Relaxed structures: InGa2AlP4

In InGa2AlP4, every In atom was replaced by Ti, Au, Tl or Bi. Each began in the structure of InGa2AlP4, and the atoms and the lattice relaxed within its symmetry.

TiGa2AlP4 (Pm), held on the lattice of InGa2AlP4, spin-polarized, relaxed in PBE (VASP):
{"group": "Pm", "cell": {"a": 6.516, "b": 3.959, "c": 6.87, "beta": 90.07}, "sites": [["Al", "1b", 0.9999, 0.5, 0.1684], ["Ga", "1a", 0.0006, 0, 0.6645], ["Ga", "1a", 0.4986, 0, 0.3317], ["P", "1a", 0.1244, 0, 0.3309], ["P", "1a", 0.6255, 0, 0.6654], ["P", "1b", 0.1226, 0.5, 0.8359], ["P", "1b", 0.6277, 0.5, 0.169], ["Ti", "1b", 0.5002, 0.5, 0.8343]]}
